Relaxed structures: Ge2InSbTe5

The amount of Bi in Ge2InSbTe5 was varied, by putting it in place of one Te atom (site 2 of 5) in cells of 36 and 9 atoms. In each cell the atoms and the lattice relaxed.

Ge2InSbTe5 (P3m1), relaxed in rev-vdW-DF2 (Quantum ESPRESSO):
{"group": "P3m1", "cell": {"a": 4.235, "c": 17.264}, "sites": [["Ge", "1a", 0, 0, 0.3357], ["Ge", "1a", 0, 0, 0.6618], ["In", "1b", "1/3", "2/3", 0.1172], ["Sb", "1c", "2/3", "1/3", 0.8878], ["Te", "1a", 0, 0, 0.0045], ["Te", "1b", "1/3", "2/3", 0.4179], ["Te", "1b", "1/3", "2/3", 0.7854], ["Te", "1c", "2/3", "1/3", 0.2098], ["Te", "1c", "2/3", "1/3", 0.5797]]}

Ge2InSbTe5 (P3m1), relaxed in LDA (GPAW):
{"group": "P3m1", "cell": {"a": 4.156, "c": 16.585}, "sites": [["Ge", "1a", 0, 0, 0.3358], ["Ge", "1a", 0, 0, 0.6614], ["In", "1b", "1/3", "2/3", 0.1188], ["Sb", "1c", "2/3", "1/3", 0.8863], ["Te", "1a", 0, 0, 0.0052], ["Te", "1b", "1/3", "2/3", 0.4213], ["Te", "1b", "1/3", "2/3", 0.78], ["Te", "1c", "2/3", "1/3", 0.2156], ["Te", "1c", "2/3", "1/3", 0.5756]]}

Bi substituting for Te (site 2 of 5) in Ge2InSbTe5 (P3m1), 5% Bi, relaxed in rev-vdW-DF2 (Quantum ESPRESSO):
{"group": "P3m1", "cell": {"a": 8.497, "c": 17.104}, "sites": [["Bi", "1a", 0, 0, 0.5719], ["Ge", "1c", "2/3", "1/3", 0.3374], ["Ge", "1c", "2/3", "1/3", 0.664], ["Ge", "3d", 0.1668, 0.3337, 0.6592], ["Ge", "3d", 0.1669, 0.3339, 0.3355], ["In", "1b", "1/3", "2/3", 0.118], ["In", "3d", 0.3342, 0.1671, 0.1168], ["Sb", "1a", 0, 0, 0.8908], ["Sb", "3d", 0.0019, 0.5009, 0.8856], ["Te", "1a", 0, 0, 0.2102], ["Te", "1b", "1/3", "2/3", 0.4184], ["Te", "1b", "1/3", "2/3", 0.7814], ["Te", "1c", "2/3", "1/3", 0.0062], ["Te", "3d", 0.0023, 0.5011, 0.581], ["Te", "3d", 0.1663, 0.3325, 0.0064], ["Te", "3d", 0.3305, 0.1652, 0.4189], ["Te", "3d", 0.3327, 0.1664, 0.786], ["Te", "3d", 0.5008, 0.0015, 0.2113]]}

Bi substituting for Te (site 2 of 5) in Ge2InSbTe5 (P3m1), 20% Bi, relaxed in rev-vdW-DF2 (Quantum ESPRESSO):
9
Lattice="2.1333 0 3.695 2.1333 0 -3.695 0 16.9738 0" pbc="T T T"
In 2.133 1.999 -1.232
Te 2.133 7.135 -1.232
Te 2.133 13.316 -1.232
Te 0 0.158 0
Ge 0 5.697 0
Ge 0 11.11 0
Te 2.133 3.638 1.232
Bi 2.133 9.787 1.232
Sb 2.133 15.055 1.232

Bi substituting for Te (site 2 of 5) in Ge2InSbTe5 (P3m1), 20% Bi, relaxed in LDA (GPAW):
9
Lattice="2.0931 0 3.6254 2.0931 0 -3.6254 0 16.3332 0" pbc="T T T"
In 2.093 1.928 -1.208
Te 2.093 6.911 -1.208
Te 2.093 12.728 -1.208
Te 0 0.149 0
Ge 0 5.464 0
Ge 0 10.733 0
Te 2.093 3.587 1.208
Bi 2.093 9.367 1.208
Sb 2.093 14.466 1.208
